Relaxed structures: MgHgO2

In MgHgO2, a fraction x of the Mg atoms was replaced by Zn. Every composition used one cell of 8 atoms with 2 of these sites, and the atoms and the lattice relaxed.

MgHgO2 (C2/c), relaxed in AM05 (SIESTA):
{"group": "C2/c", "cell": {"a": 12.688, "b": 3.154, "c": 5.732, "beta": 114.88}, "sites": [["Hg", "4a", 0, 0, 0], ["Mg", "4c", 0.25, 0.25, 0], ["O", "8f", 0.1591, 0.2442, 0.5852]]}

MgZnHg2O4 (P-1), relaxed in PBEsol (our DFT code):
{"group": "P-1", "cell": {"a": 3.143, "b": 5.72, "c": 6.393, "alpha": 110.16, "beta": 102.76, "gamma": 91.35}, "sites": [["Hg", "1a", 0, 0, 0], ["Hg", "1c", 0, 0.5, 0], ["Mg", "1f", 0.5, 0, 0.5], ["O", "2i", 0.0695, 0.9021, 0.6789], ["O", "2i", 0.3856, 0.6016, 0.3195], ["Zn", "1g", 0, 0.5, 0.5]]}

MgZnHg2O4 (P-1), relaxed in r2SCAN (our DFT code):
{"group": "P-1", "cell": {"a": 3.145, "b": 5.73, "c": 6.425, "alpha": 110.56, "beta": 102.68, "gamma": 91.36}, "sites": [["Hg", "1a", 0, 0, 0], ["Hg", "1c", 0, 0.5, 0], ["Mg", "1f", 0.5, 0, 0.5], ["O", "2i", 0.0696, 0.9058, 0.6794], ["O", "2i", 0.3858, 0.5995, 0.319], ["Zn", "1g", 0, 0.5, 0.5]]}

MgZnHg2O4 (P-1), relaxed in AM05 (SIESTA):
{"group": "P-1", "cell": {"a": 3.138, "b": 5.71, "c": 6.57, "alpha": 115.04, "beta": 102.55, "gamma": 90.98}, "sites": [["Hg", "1a", 0, 0, 0], ["Hg", "1c", 0, 0.5, 0], ["Mg", "1f", 0.5, 0, 0.5], ["O", "2i", 0.0793, 0.9223, 0.6818], ["O", "2i", 0.3969, 0.5787, 0.3167], ["Zn", "1g", 0, 0.5, 0.5]]}

ZnHgO2 (C2/c), relaxed in HSE06 (our DFT code):
{"group": "C2/c", "cell": {"a": 12.552, "b": 3.17, "c": 5.811, "beta": 111.76}, "sites": [["Hg", "4a", 0, 0, 0], ["O", "8f", 0.1593, 0.2179, 0.0937], ["Zn", "4d", 0.25, 0.25, 0.5]]}

ZnHgO2 (C2/c), relaxed in PBEsol (our DFT code):
{"group": "C2/c", "cell": {"a": 12.488, "b": 3.136, "c": 5.727, "beta": 110.85}, "sites": [["Hg", "4a", 0, 0, 0], ["O", "8f", 0.1606, 0.2245, 0.6009], ["Zn", "4c", 0.25, 0.25, 0]]}

ZnHgO2 (C2/c), relaxed in AM05 (SIESTA):
{"group": "C2/c", "cell": {"a": 12.844, "b": 3.118, "c": 5.697, "beta": 115.98}, "sites": [["Hg", "4a", 0, 0, 0], ["O", "8f", 0.1589, 0.2368, 0.242], ["Zn", "4c", 0.25, 0.25, 0]]}
